Computed properties of RbSbS2 (P-1)

The starting structure is Crystallography Open Database 1530127.

Method
Our DFT code relaxed the cell in r2SCAN, with our DFT code's soft PAW datasets, plane waves to 500 eV, Gaussian smearing of 0.02 eV. A copy was also relaxed with PBEsol (our DFT code), the machine-learned potential PET-OMat-S and the hybrid HSE06 (our DFT code).

Computing times, on virtual CPUs of a shared AMD EPYC server
Method | k-points | One run
r2SCAN (our DFT code) | 4×4×2 | 73 s on 2 CPUs
r2SCAN (VASP) | 4×4×2 | not given
PBEsol (our DFT code) | 4×4×2 | 69 s on 1 CPU
HLE17 (VASP) | 4×4×2 | not given
r2SCAN+rVV10 (our DFT code) | 4×4×2 | 68 s on 2 CPUs
DD-r2SCANH (VASP) | 2×2×1 | not given
HSE06 (our DFT code) | 2×2×1 | 78 s on 1 CPU
PET-OMat-S | n/a | under 1 s on 1 CPU
One run is the wall time to compute the 16-atom cell from scratch, at fixed geometry with those k-points, plus any analysis of its bands, orbitals and charges, which differs between methods. One run of DD-r2SCANH (VASP) leaves out the run for its permittivity. Semilocal runs correct the energies, forces and stresses of HSE06 (our DFT code) for a coarse k-mesh, and a single run's time leaves them out.

The relaxed crystal lies within 0.1 Å of the higher symmetry P2/c. In a test of crystals so near a higher symmetry, about one in twenty had stopped over 1 meV per atom short of its minimum. The formation energy's elemental references include the S8 molecule.

Structure
Triclinic, P-1 (No. 2), with a = 6.595 Å, b = 6.610 Å, c = 12.084 Å, α = 90.1°, β = 100.6°, γ = 90.2°
S 2i (0.028, 0.160, 0.3860), 2i (0.086, 0.222, 0.8486), 2i (0.415, 0.223, 0.6520), 2i (0.473, 0.160, 0.1144)
Rb 2i (0.972, 0.267, 0.1146), 2i (0.529, 0.267, 0.3861)
Sb 2i (0.038, 0.201, 0.6203), 2i (0.537, 0.799, 0.1196)

Rb has 6 S at 3.30 to 3.45 Å; Sb has 4 S at 2.42 to 2.83 Å.

Stability
At 0 K, PBEsol finds almost no stiffness against one strain.

Properties
Property | r2SCAN | PBEsol | PET-OMat-S | HSE06
Formation energy (eV/atom) | −0.874 | −0.738 | −0.735 | −0.789
Bulk modulus (GPa) | n/a | n/a | 14 | n/a